Relaxed structures: MgYSc

Films of MgYSc with (100) faces were cut to different thicknesses. Each has the bulk's composition, and bare surfaces. The in-plane lattice was held at the bulk's, and all atoms relaxed.

The (100) surface of MgYSc (P4/nmm), 5.0 Å film, relaxed in r2SCAN (VASP):
9
Lattice="3.394 0 0 0 13.9773 0 0 0 16.3409" pbc="T T F"
Y 1.697 3.661 6.45
Sc 1.697 7.877 6.643
Mg 1.697 12.942 6.59
Mg 0 1.235 8.17
Sc 0 5.798 8.17
Y 0 10.438 8.17
Sc 1.697 7.877 9.698
Mg 1.697 12.942 9.751
Y 1.697 3.661 9.89

The (100) surface of MgYSc (P4/nmm), 5.0 Å film, relaxed in PBEsol (VASP):
9
Lattice="3.3409 0 0 0 13.786 0 0 0 16.3409" pbc="T T F"
Y 1.67 3.685 6.474
Sc 1.67 7.784 6.64
Mg 1.67 12.679 6.608
Mg 0 1.25 8.17
Sc 0 5.761 8.17
Y 0 10.216 8.17
Sc 1.67 7.784 9.701
Mg 1.67 12.679 9.733
Y 1.67 3.685 9.867

The (100) surface of MgYSc (P4/nmm), 6.7 Å film, relaxed in r2SCAN (VASP):
12
Lattice="3.394 0 0 0 13.9773 0 0 0 18.0114" pbc="T T F"
Sc 1.697 7.238 6.484
Mg 1.697 13.513 6.565
Y 1.697 3.561 6.836
Y 0 10.497 7.541
Mg 0 1.277 8.489
Sc 0 5.703 8.664
Sc 1.697 8.275 9.348
Mg 1.697 12.7 9.523
Y 1.697 3.48 10.471
Y 0 10.417 11.175
Mg 0 0.464 11.447
Sc 0 6.739 11.527

The (100) surface of MgYSc (P4/nmm), 6.7 Å film, relaxed in PBEsol (VASP):
12
Lattice="3.3409 0 0 0 13.786 0 0 0 18.0114" pbc="T T F"
Sc 1.67 7.264 6.509
Mg 1.67 13.143 6.586
Y 1.67 3.649 6.764
Y 0 10.237 7.667
Mg 0 1.327 8.392
Sc 0 5.675 8.586
Sc 1.67 8.111 9.426
Mg 1.67 12.459 9.619
Y 1.67 3.549 10.345
Y 0 10.137 11.248
Mg 0 0.643 11.425
Sc 0 6.522 11.502
